Relaxed structures: CaTiN2

In CaTiN2, every Ca atom was replaced by Mg or Sr. Each began in the structure of CaTiN2, and the atoms and the lattice relaxed within its symmetry.

CaTiN2 (Pmmn), relaxed in LDA (Quantum ESPRESSO):
{"group": "Pmmn", "origin": 2, "cell": {"a": 3.529, "b": 3.88, "c": 7.409}, "sites": [["Ca", "2a", 0.25, 0.25, 0.1512], ["N", "2a", 0.25, 0.25, 0.838], ["N", "2b", 0.25, 0.75, 0.5332], ["Ti", "2a", 0.25, 0.25, 0.5922]]}

MgTiN2 (Pmmn), unstable to distortion according to a learned potential, relaxed in r2SCAN (VASP):
{"group": "Pmmn", "origin": 2, "cell": {"a": 3.381, "b": 3.811, "c": 7.476}, "sites": [["Mg", "2a", 0.25, 0.25, 0.1245], ["N", "2a", 0.25, 0.25, 0.8522], ["N", "2b", 0.25, 0.75, 0.5399], ["Ti", "2a", 0.25, 0.25, 0.603]]}

SrTiN2 (P4/nmm), relaxed in r2SCAN (VASP):
{"group": "P4/nmm", "origin": 2, "cell": {"a": 3.884, "c": 7.72}, "sites": [["N", "2b", 0.25, 0.75, 0.5], ["N", "2c", 0.25, 0.25, 0.1764], ["Sr", "2c", 0.25, 0.25, 0.8382], ["Ti", "2c", 0.25, 0.25, 0.4134]]}

SrTiN2 (P4/nmm), relaxed in LDA (Quantum ESPRESSO):
{"group": "P4/nmm", "origin": 2, "cell": {"a": 3.821, "c": 7.562}, "sites": [["N", "2b", 0.25, 0.75, 0.5], ["N", "2c", 0.25, 0.25, 0.1745], ["Sr", "2c", 0.25, 0.25, 0.838], ["Ti", "2c", 0.25, 0.25, 0.4141]]}
